Relaxed structures: HfZr2Ti3N6

One point defect at a time was put into HfZr2Ti3N6: N vacancy (next to 1 Hf, 3 Ti and 2 Zr); Ti vacancy (site 1 of 3); Zr vacancy (site 2 of 2). The perfect cell has 36 atoms. Its lattice was held, and the atoms relaxed.

HfZr2Ti3N6 (P1), relaxed in r2SCAN:
36
Lattice="1.4382 3.1195 -6.071 -6.8177 -1.5597 0.0032 -1.4382 6.239 6.071" pbc="T T T"
Hf -3.577 3.12 -4.108
N -1.46 3.119 -3.608
Zr 0.704 3.12 -3.025
Zr 0.704 6.239 -3.025
N -3.943 1.56 -2.515
N -3.943 4.68 -2.515
Zr -1.789 1.559 -1.955
Zr -1.789 4.679 -1.955
N -6.404 0 -1.426
N -6.404 3.12 -1.426
N -6.404 6.239 -1.426
Ti -4.322 0 -0.973
Ti -4.322 3.119 -0.973
Ti -4.322 6.239 -0.973
N -2.184 0 -0.419
N -2.184 3.12 -0.419
N -2.184 6.239 -0.419
Ti -0.026 3.119 -0.017
Ti -0.026 6.239 -0.017
N -4.656 1.559 0.465
N -4.656 4.679 0.465
N -4.656 7.798 0.465
Ti -2.469 1.56 0.97
Ti -2.469 4.68 0.97
Ti -2.469 7.799 0.97
N -0.367 1.56 1.449
N -0.367 4.679 1.449
N -0.367 7.799 1.449
Hf -5.015 3.12 1.963
Hf -5.015 6.239 1.963
N -2.898 3.119 2.463
N -2.898 6.238 2.463
Zr -0.735 6.239 3.046
N -5.381 4.68 3.556
Zr -3.227 4.679 4.116
Ti -1.465 6.239 6.054

HfZr2Ti3N6 (P1), relaxed in PBEsol:
36
Lattice="1.4275 3.0959 -6.0295 -6.7712 -1.548 0.0023 -1.4275 6.1919 6.0295" pbc="T T T"
Hf -3.559 3.096 -4.074
N -1.446 3.095 -3.587
Zr 0.702 3.096 -3.007
Zr 0.702 6.192 -3.007
N -3.917 1.549 -2.484
N -3.917 4.644 -2.484
Zr -1.777 1.547 -1.949
Zr -1.777 4.643 -1.949
N -6.361 0 -1.411
N -6.361 3.096 -1.411
N -6.361 6.192 -1.411
Ti -4.288 -0.001 -0.972
Ti -4.288 3.095 -0.972
Ti -4.288 6.191 -0.972
N -2.164 0 -0.414
N -2.164 3.096 -0.414
N -2.164 6.192 -0.414
Ti -0.02 0 -0.011
Ti -0.02 3.096 -0.011
Ti -0.02 6.192 -0.011
N -4.622 1.548 0.45
N -4.622 4.644 0.45
N -4.622 7.74 0.45
Ti -2.46 1.549 0.968
Ti -2.46 4.645 0.968
Ti -2.46 7.741 0.968
N -0.375 1.548 1.43
N -0.375 4.644 1.43
N -0.375 7.74 1.43
Hf -4.986 3.096 1.955
Hf -4.986 6.192 1.955
N -2.873 3.095 2.442
N -2.873 6.191 2.442
Zr -0.726 6.192 3.022
N -5.345 4.644 3.545
Zr -3.204 4.643 4.081

A neutral N vacancy (next to 1 Hf, 3 Ti and 2 Zr) in HfZr2Ti3N6 (P1), 36-atom cell, relaxed in r2SCAN:
35
Lattice="1.4382 3.1195 -6.071 -6.8177 -1.5597 0.0032 -1.4382 6.239 6.071" pbc="T T T"
Hf -3.541 3.105 -4.076
N -1.455 3.117 -3.609
Zr 0.705 3.09 -3.023
Zr 0.702 6.255 -2.996
N -3.936 1.545 -2.495
N -3.941 4.689 -2.504
Zr -1.792 4.666 -1.984
Zr -1.786 1.564 -1.936
N -6.415 -0.001 -1.398
N -6.409 3.13 -1.423
N -6.396 6.232 -1.431
Ti -4.329 0.006 -0.969
Ti -4.311 3.124 -0.979
Ti -4.315 6.236 -0.964
N -2.168 0.006 -0.413
N -2.159 3.122 -0.411
N -2.181 6.232 -0.425
Ti -6.778 1.636 -0.06
Ti -6.794 7.719 -0.061
Ti -0.053 6.234 0.003
N -4.66 1.559 0.468
N -4.658 4.677 0.472
N -4.642 7.801 0.46
Ti -2.626 1.563 0.946
Ti -2.455 4.66 0.969
Ti -2.48 7.826 0.985
N -0.368 7.8 1.431
N -0.371 4.675 1.457
Hf -5.026 3.116 1.97
Hf -5.017 6.253 1.964
N -2.899 3.121 2.461
N -2.897 6.241 2.461
Zr -0.731 6.255 3.028
N -5.386 4.682 3.556
Zr -3.234 4.678 4.107

A neutral N vacancy (next to 1 Hf, 3 Ti and 2 Zr) in HfZr2Ti3N6 (P1), 36-atom cell, relaxed in PBEsol:
35
Lattice="1.4275 3.0959 -6.0295 -6.7712 -1.548 0.0023 -1.4275 6.1919 6.0295" pbc="T T T"
Hf -3.514 3.082 -4.044
N -1.437 3.098 -3.591
Zr 0.699 3.057 -2.991
Zr 0.697 6.219 -2.967
N -3.916 1.538 -2.473
N -3.919 4.649 -2.478
Zr -1.779 4.633 -1.972
Zr -1.776 1.551 -1.931
N -6.372 -0.001 -1.385
N -6.363 3.106 -1.415
N -6.354 6.184 -1.417
Ti -4.293 0.007 -0.968
Ti -4.277 3.099 -0.976
Ti -4.279 6.191 -0.964
N -2.148 0.007 -0.406
N -2.139 3.095 -0.404
N -2.164 6.186 -0.419
Ti -6.73 1.63 -0.059
Ti -6.743 7.657 -0.069
Ti -0.048 6.185 0.006
N -4.613 7.743 0.449
N -4.632 1.546 0.455
N -4.625 4.643 0.457
Ti -2.619 1.553 0.939
Ti -2.448 4.627 0.969
Ti -2.468 7.763 0.98
N -0.375 4.636 1.44
N -0.375 7.748 1.415
Hf -4.994 3.092 1.961
Hf -4.989 6.204 1.956
N -2.87 3.094 2.44
N -2.873 6.194 2.438
Zr -0.723 6.205 3.004
N -5.35 4.647 3.544
Zr -3.212 4.644 4.072

A neutral Ti vacancy (site 1 of 3) in HfZr2Ti3N6 (P1), 36-atom cell, relaxed in r2SCAN:
35
Lattice="1.4382 3.1195 -6.071 -6.8177 -1.5597 0.0032 -1.4382 6.239 6.071" pbc="T T T"
Hf -3.586 3.089 -4.167
N -1.462 3.113 -3.603
Zr 0.719 3.143 -3.164
Zr 0.71 6.236 -3.03
N -3.941 1.562 -2.521
N -3.938 4.672 -2.516
Zr -1.774 4.687 -1.963
Zr -1.765 1.541 -1.928
N -6.408 0.081 -1.512
N -6.405 3.106 -1.445
N -6.402 6.175 -1.44
Ti -4.414 -0.02 -0.977
Ti -4.363 3.128 -1.003
Ti -4.369 6.271 -0.941
N -2.293 0.008 -0.447
N -2.187 3.129 -0.429
N -2.181 6.227 -0.409
Ti -0.011 3.048 -0.021
Ti -0.015 6.307 0.003
N -4.656 1.571 0.453
N -4.646 4.671 0.472
N -4.549 7.792 0.482
Ti -2.438 1.529 0.943
Ti -2.435 4.672 1.008
Ti -2.406 7.815 0.971
N -0.372 1.629 1.455
N -0.372 4.688 1.462
N -0.378 7.719 1.525
Hf -5.044 6.259 1.934
Hf -5.033 3.115 1.972
N -2.897 3.128 2.473
N -2.892 6.236 2.478
Zr -7.554 4.66 3.167
N -5.372 4.683 3.57
Zr -3.219 4.708 4.173

A neutral Ti vacancy (site 1 of 3) in HfZr2Ti3N6 (P1), 36-atom cell, relaxed in PBEsol:
35
Lattice="1.4275 3.0959 -6.0295 -6.7712 -1.548 0.0023 -1.4275 6.1919 6.0295" pbc="T T T"
Hf -3.571 3.068 -4.132
N -1.45 3.089 -3.585
Zr 0.714 3.121 -3.127
Zr 0.706 6.189 -3.01
N -3.915 1.548 -2.491
N -3.913 4.636 -2.488
Zr -1.762 4.65 -1.956
Zr -1.752 1.53 -1.923
N -6.364 0.071 -1.487
N -6.361 3.085 -1.429
N -6.357 6.137 -1.416
Ti -4.375 -0.019 -0.978
Ti -4.326 3.103 -1
Ti -4.333 6.219 -0.944
N -2.268 0.007 -0.438
N -2.171 3.103 -0.423
N -2.16 6.183 -0.403
Ti -0.009 3.037 -0.016
Ti -0.01 6.249 0.001
N -4.624 1.557 0.439
N -4.612 4.638 0.458
N -4.521 7.734 0.466
Ti -2.429 1.52 0.946
Ti -2.428 4.638 1.003
Ti -2.396 7.757 0.973
N -0.379 1.606 1.429
N -0.376 4.652 1.444
N -0.381 7.669 1.5
Hf -5.014 6.212 1.925
Hf -5 3.093 1.963
N -2.873 3.104 2.452
N -2.869 6.191 2.457
Zr -7.5 4.622 3.132
N -5.336 4.65 3.555
Zr -3.192 4.67 4.136

A neutral Zr vacancy (site 2 of 2) in HfZr2Ti3N6 (P1), 36-atom cell, relaxed in r2SCAN:
35
Lattice="1.4382 3.1195 -6.071 -6.8177 -1.5597 0.0032 -1.4382 6.239 6.071" pbc="T T T"
Ti 1.386 3.07 -5.968
Hf -3.685 3.071 -4.086
N -1.504 3.119 -3.637
Zr 0.704 6.158 -3.028
N -3.896 1.562 -2.476
N -3.938 4.679 -2.519
Zr -1.688 1.61 -1.975
Zr -1.74 4.632 -2.021
N -6.395 -0.032 -1.391
N -6.414 3.143 -1.422
N -6.409 6.246 -1.445
Ti -4.386 3.048 -1.06
Ti -4.416 0.073 -1.006
Ti -4.383 6.221 -0.947
N -2.172 0.018 -0.434
N -2.177 3.117 -0.426
N -2.173 6.23 -0.427
Ti -6.782 1.599 -0.114
Ti -0.016 6.244 -0.008
N -4.665 1.545 0.466
N -4.664 4.691 0.468
N -4.657 7.797 0.468
Ti -2.423 4.691 0.946
Ti -2.391 1.492 1.015
Ti -2.425 7.865 1.055
N -0.39 1.595 1.401
N -0.363 7.769 1.436
N -0.375 4.678 1.459
Hf -5.022 3.118 1.931
Hf -5.067 6.29 2.032
N -2.898 3.125 2.45
N -2.895 6.237 2.48
Zr -7.536 4.766 3.041
N -5.373 4.673 3.576
Zr -3.22 4.677 4.142

A neutral Zr vacancy (site 2 of 2) in HfZr2Ti3N6 (P1), 36-atom cell, relaxed in PBEsol:
35
Lattice="1.4275 3.0959 -6.0295 -6.7712 -1.548 0.0023 -1.4275 6.1919 6.0295" pbc="T T T"
Ti 1.383 3.051 -5.939
Hf -3.657 3.052 -4.053
N -1.481 3.095 -3.613
Zr 0.7 6.12 -3.007
N -3.882 1.55 -2.451
N -3.911 4.641 -2.487
Zr -1.683 1.592 -1.968
Zr -1.728 4.602 -2.004
N -6.35 -0.022 -1.385
N -6.363 3.108 -1.417
N -6.364 6.198 -1.428
Ti -4.374 0.061 -1.001
Ti -4.346 3.037 -1.045
Ti -4.336 6.177 -0.95
N -2.156 0.016 -0.429
N -2.158 3.091 -0.421
N -2.157 6.186 -0.423
Ti -6.739 1.585 -0.101
Ti -0.015 6.195 -0.007
N -4.629 1.535 0.455
N -4.629 4.652 0.456
N -4.624 7.742 0.454
Ti -2.387 1.489 1.009
Ti -2.422 4.655 0.951
Ti -2.419 7.796 1.041
N -0.393 1.573 1.393
N -0.378 4.641 1.44
N -0.374 7.723 1.428
Hf -4.993 3.094 1.93
Hf -5.038 6.238 2.013
N -2.874 3.099 2.429
N -2.874 6.193 2.453
Zr -0.714 6.267 3.016
N -5.338 4.64 3.563
Zr -3.195 4.644 4.1
